Computed properties of ZrZn7 (Fm-3m)

ZrZn7 was built from ZrAl7 (Fm-3m) by replacing Al by Zn.

Structure relaxed by r2SCAN in our DFT code. Relaxed separately: the hybrid HSE06 (our DFT code), PBEsol (our DFT code) and the machine-learned potential PET-MAD-S 1.6.

Computing times, on virtual CPUs of a shared Intel Xeon server
Method | k-points | One run
r2SCAN (our DFT code) | 8×8×8 | 67 s on 1 CPU
r2SCAN (GPAW) | 8×8×8 | not given
PBEsol (our DFT code) | 8×8×8 | 33 s on 1 CPU
r2SCAN (our DFT code, second run) | 8×8×8 | 41 s on 1 CPU
HSE06 (our DFT code) | 7×7×7 | 56 s on 6 CPUs
HSEsol (our DFT code) | 7×7×7 | 57 s on 6 CPUs
PET-MAD-S 1.6 | n/a | 1.2 s on 1 CPU
One run is the wall time to compute the 8-atom cell from scratch, at fixed geometry with those k-points, plus any analysis of its bands, orbitals and charges, which differs between methods.

HSE06 tends to make a metal's bands too wide and its moments too large, so a GGA is often nearer to measurement. The density of states is a broadened average over interpolated bands, and can be 20% or more from the value at the Fermi level itself.

The crystal is cubic (Fm-3m). Its primitive cell in POSCAR format:
ZrZn7
1.0
0 3.9916 3.9916
3.9916 0 3.9916
3.9916 3.9916 0
Zn Zr
7 1
Direct
0.5 0.5 0.5
0.5 0 0
0.5 0 0.5
0 0.5 0.5
0 0.5 0
0.5 0.5 0
0 0 0.5
0 0 0

At 0 K, HSE06 finds no imaginary vibration at the zone centre, though PET-MAD-S 1.6 finds it unstable, with imaginary vibration at the zone centre (down to 75i cm⁻¹).

Property | r2SCAN | HSE06 | PBEsol | PET-MAD-S 1.6
Formation energy (eV/atom) | −0.029 | −0.048 | −0.023 | −0.042
Volume per atom (Å³) | 15.90 | 16.56 | 15.61 | 16.13
Bulk modulus (GPa) | n/a | 77 | 89 | 79
Density of states at E_F (states/eV per atom) | 0.52 | 0.41 | 0.64 | n/a
Shear modulus (GPa) | n/a | n/a | 23 | 17
Highest phonon at Γ (cm⁻¹) | n/a | 228 | 241 | 232

It has no band gap in r2SCAN, and the states at the Fermi level are mainly Zr d and Zn p. It has none in HSE06 or HSEsol either.